Ca2TiGeO6 (Fm-3m)

This crystal was modelled from Sr2TiGeO6 (Fm-3m) by replacing Sr by Ca.

How was it computed?
Structure relaxed by PBEsol in our DFT code. Also run on that structure: the hybrid HSE06 (VASP). Relaxed separately: the machine-learned potential PET-OMat-S.

Computing times, on virtual CPUs of a shared AMD EPYC server
Method | k-points | One run
PBEsol (our DFT code) | 5×5×5 | 10 s on 1 CPU
r2SCAN (our DFT code) | 5×5×5 | 13 s on 1 CPU
OFR2 (VASP) | 5×5×5 | not given
M06-2X (VASP) | 3×3×3 | not given
HSE06 (VASP) | 3×3×3 | not given
HSE06+BSE (VASP) | 5×5×5 | not given
PET-OMat-S | n/a | under 1 s on 1 CPU
One run is the wall time to compute the 10-atom cell from scratch, at fixed geometry with those k-points, plus any analysis of its bands, orbitals and charges, which differs between methods. Semilocal runs correct the energies, forces and stresses of HSE06 (VASP) for a coarse k-mesh, and a single run's time leaves them out. The time of a method with +BSE in its name includes its semilocal bands and screening, but not the run whose gap it borrows.

A machine-learned potential finds that this structure, once disturbed, distorts and gains at least 48 meV per atom. A static permittivity above about 25 can be sensitive to the pseudopotential for Ti. Programs then differ by 10 to 40%, and two that agree can share an error. The HSE06 k-mesh is coarse, which can put its gap about 0.05 eV off.

Where are the atoms?
The crystal is cubic (Fm-3m). Its primitive cell in POSCAR format:
Ca2TiGeO6
1.0
0 3.7871 3.7871
3.7871 0 3.7871
3.7871 3.7871 0
O Ti Ge Ca
6 1 1 2
Direct
0.7465 0.2535 0.2535
0.2535 0.7465 0.7465
0.2535 0.7465 0.2535
0.7465 0.2535 0.7465
0.2535 0.2535 0.7465
0.7465 0.7465 0.2535
0 0 0
0.5 0.5 0.5
0.25 0.25 0.25
0.75 0.75 0.75

What does the calculation predict?
Property | Method and value
Band gap (eV) | PBEsol gives 2.87, HSE06 gives 4.54
Formation energy (eV/atom) | PBEsol gives −2.775
Volume per atom (Å³) | PBEsol gives 10.86, PET-OMat-S gives 11.27
Mean static permittivity | PBEsol gives 225.0

In PBEsol the gap is direct; the valence edge is mainly O p; the conduction edge is mainly Ti d. In VASP, PBEsol gives a mean static permittivity of 168.2. M06-2X typically makes a semiconductor's gap 2.3 eV too wide. The hybrid M06-2X in the program VASP disagrees on the band gap, giving 8.14 eV. Excitons were added by the Bethe-Salpeter equation (HSE06+BSE, in VASP), on PBEsol bands moved rigidly to the gap of HSE06. In tests, such excitons' binding energies lay up to 35% above those of published calculations. The ions are held still. In a polar crystal their screening weakens the real binding, at times severalfold if it is well under 1 eV. The equation's k-mesh and limited bands can put its refractive index 5% off, or 10% near the absorption edge. HSE06's gap is often 1 to 3 eV too narrow in a wide-gap crystal, and about 1 eV in a thin film, which puts the excitons too low by as much, and an index up to 15% too high. In HSE06+BSE, the lowest direct exciton's binding energy is 0.65 eV and the mean refractive index at 589 nm is 2.25. The binding energy counts from the smallest direct gap, and that exciton is dark or weak.

What is known of its stability?
At 0 K, PBEsol finds it unstable, with imaginary vibration at the zone centre (down to 197i cm⁻¹).